Relaxed structures: SrRuO3

In SrRuO3, every Ru atom was replaced by Sn or Hf. Each began in the structure of SrRuO3, and the atoms and the lattice relaxed within its symmetry.

SrSnO3 (I4/mcm), held on the lattice of SrRuO3, relaxed in PBEsol (VASP):
{"group": "I4/mcm", "cell": {"a": 5.489, "c": 7.911}, "sites": [["O", "4a", 0, 0, 0.25], ["O", "8h", 0.1899, 0.3101, 0.5], ["Sn", "4c", 0, 0, 0], ["Sr", "4b", 0, 0.5, 0.25]]}
